Crystal record: VCuIn2 (P4/mmm)

VCuIn2 was modelled from VCuGa2 (P4/mmm) by replacing Ga by In.

VASP relaxed the cell in PBEsol, with PBE PAW potentials (V_sv, Cu, In_d), a 500 eV cutoff, Gaussian smearing of 0.1 eV. A copy was also relaxed with the machine-learned potential PET-OMat-S, r2SCAN (VASP) and N12 (VASP).

Computing times, on virtual CPUs of a shared Intel Xeon server
Method | k-points | One run
PBEsol (VASP) | 9×9×10 | not given
N12 (VASP) | 9×9×10 | not given
r2SCAN (VASP) | 9×9×10 | not given
RPA@r2SCAN (VASP) | n/a | not given
PET-OMat-S | n/a | under 1 s on 1 CPU
PBEsol+DMFT (w2dynamics) | 14×12×12 | 5.3 min on 8 CPUs
One run is the wall time to compute the 4-atom cell from scratch, at fixed geometry with those k-points, plus any analysis of its bands, orbitals and charges, which differs between methods. The RPA's time for a cell covers about twenty starts of its program, on the primitive cell and several k-meshes, which count as one run. DMFT's k-points and times are for primitive cells, which can have fewer atoms, and one run covers its bands and all the iterations of its loop.

The Fermi velocity is from interpolated bands, which at times puts it 10 to 20% too low. N12 is a nonseparable gradient functional of the Minnesota family, fitted to molecules and solids. The density of states is a broadened average over interpolated bands, and can be 20% or more from the value at the Fermi level itself.

The crystal is tetragonal (P4/mmm). Its primitive cell in fractional coordinates:
a, b, c = 4.17, 4.17, 3.795 Å; α, β, γ = 90°, 90°, 90°
V 0 0 0
Cu 0.5 0.5 0
In 0 0.5 0.5
In 0.5 0 0.5

Formation energy (eV/atom): PBEsol gives 0.137, PET-OMat-S gives 0.158, r2SCAN gives 0.121, N12 gives 0.110
Volume per atom (Å³): PBEsol gives 16.50, PET-OMat-S gives 17.35, r2SCAN gives 16.87, N12 gives 16.71
Bulk modulus (GPa): PBEsol gives 119, PET-OMat-S gives 95, r2SCAN gives 116, N12 gives 110
Density of states at E_F (states/eV per atom): PBEsol gives 0.58, r2SCAN gives 0.39, N12 gives 0.56
Shear modulus (GPa): PBEsol gives 57, PET-OMat-S gives 45, r2SCAN gives 58, N12 gives 48
Debye temperature from elasticity (K): PBEsol gives 335, PET-OMat-S gives 300, r2SCAN gives 338, N12 gives 310
Mean Fermi velocity (10⁵ m/s): PBEsol gives 2.9, r2SCAN gives 4.0, N12 gives 3.0

It has no band gap in PBEsol, and the states at the Fermi level are mainly V d. Dynamical mean-field theory (PBEsol+DMFT in w2dynamics; U = 4.9 eV and J = 0.64 eV on V d) describes the paramagnet at 600 K. Such results depend on U and J. The paramagnet is a metal whose quasiparticles are damped, so its mass enhancement is rough. It has a mass enhancement of 2.1 and unscreened d moments of up to 1.2 μB.

At 0 K, PET-OMat-S finds no imaginary vibration in a supercell of 32 atoms. In PBEsol it is unstable against its elements. The RPA's numerical error is about 5 meV per atom in a crystal with a clear gap and 15 in one without, or at times three times that, so it doesn't resolve smaller differences. In RPA@r2SCAN (VASP), at the PBEsol geometry and so with some strain energy, this crystal's formation energy from the elements is 0.079 eV/atom.